ScInGe2Sb2Te8 (R3m)

ScInGe2Sb2Te8 was built from ScGeSbTe4 (R3m; itself made from GeSb2Te4 by substitution) by replacing 50% of the Sc by In in an ordered pattern. Its cell repeats the parent's along one axis only, so it is a superlattice, whose gap and energy can be far from those of a well-mixed alloy.

Method
Structure relaxed by rev-vdW-DF2 in the program VASP. Also run on that structure: r2SCAN+rVV10 (VASP).

Computing times, on virtual CPUs of a shared server
Method | k-points | One run
rev-vdW-DF2 (VASP) | 4×4×4 | 3.4 min on 16 CPUs
r2SCAN+rVV10 (VASP) | 4×4×4 | 34 min on 4 CPUs
One run is the wall time to compute the 14-atom cell from scratch, at fixed geometry with those k-points, plus any analysis of its bands, orbitals and charges, which differs between methods.

The density of states is a broadened average over interpolated bands, and can be 20% or more from the value at the Fermi level itself.

Properties
Property | rev-vdW-DF2 | r2SCAN+rVV10
Formation energy (eV/atom) | −0.325 | n/a
Volume per atom (Å³) | 30.13 | n/a
Density of states within 0.4 eV of E_F (states/eV per atom) | 0.23 | 0.19

It has no band gap in rev-vdW-DF2.

Structure
data_ScInGe2Sb2Te8
_symmetry_space_group_name_H-M 'R3m'
_symmetry_Int_Tables_number 160
_cell_length_a 4.244
_cell_length_b 4.244
_cell_length_c 81.106
_cell_angle_alpha 90
_cell_angle_beta 90
_cell_angle_gamma 120
loop_
_atom_site_label
_atom_site_fract_x
_atom_site_fract_y
_atom_site_fract_z
In1 0 0 0.5021
Sc1 0 0 0.0004
Ge1 0 0 0.7151
Ge2 0 0 0.2142
Sb1 0 0 0.7871
Sb2 0 0 0.2851
Te1 0 0 0.5657
Te2 0 0 0.0662
Te3 0 0 0.931
Te4 0 0 0.4326
Te5 0 0 0.6459
Te6 0 0 0.1459
Te7 0 0 0.8558
Te8 0 0 0.353